TiNiZn2 (Fm-3m)

TiNiZn2 was modelled from TiPdZn2 (Fm-3m) by replacing Pd by Ni.

The geometry is from PBEsol (Quantum ESPRESSO, 45 Ry cutoff) under symmetry constraints. Values from the machine-learned potential MACE-MPA-0, r2SCAN (VASP) and PBE (VASP) follow a separate relaxation.

Computing times, on virtual CPUs of a shared server
Method | k-points | One run
PBEsol (Quantum ESPRESSO) | 12×12×12 | 94 s on 2 CPUs
PBE (VASP) | 12×12×12 | not given
r2SCAN (VASP) | 12×12×12 | not given
MACE-MPA-0 | n/a | under 1 s on 1 CPU
One run is the wall time to compute the 4-atom cell from scratch, at fixed geometry with those k-points, plus any analysis of its bands, orbitals and charges, which differs between methods.

A machine-learned potential finds that this structure, once disturbed, distorts and gains at least 16 meV per atom. The density of states is a broadened average over interpolated bands, and can be 20% or more from the value at the Fermi level itself. The properties listed below are for a state with no moment on Ni. The Fermi velocity is from interpolated bands, which at times puts it 10 to 20% too low.

The crystal is cubic (Fm-3m). Its primitive cell in fractional coordinates:
a, b, c = 4.178, 4.178, 4.178 Å; α, β, γ = 60°, 60°, 60°
Ti 0 0 0
Zn 0.25 0.25 0.25
Zn 0.75 0.75 0.75
Ni 0.5 0.5 0.5

At 0 K, PBE finds no imaginary vibration at the zone centre, though MACE-MPA-0 finds it unstable, with imaginary vibration in a supercell of 32 atoms (down to 80i cm⁻¹).

Formation energy (eV/atom): PBEsol gives −0.246, MACE-MPA-0 gives −0.222, r2SCAN gives −0.234, PBE gives −0.216
Volume per atom (Å³): PBEsol gives 12.89, MACE-MPA-0 gives 13.51, r2SCAN gives 13.16, PBE gives 13.59
Bulk modulus (GPa): MACE-MPA-0 gives 123
Density of states at E_F (states/eV per atom): PBEsol gives 0.51, r2SCAN gives 0.48, PBE gives 0.54
Highest phonon at Γ (cm⁻¹): MACE-MPA-0 gives 247, PBE gives 276
Mean Fermi velocity (10⁵ m/s): PBEsol gives 2.9, r2SCAN gives 3.0, PBE gives 2.8

It has no band gap in PBEsol, and the states at the Fermi level are mainly Ti d and Ni d.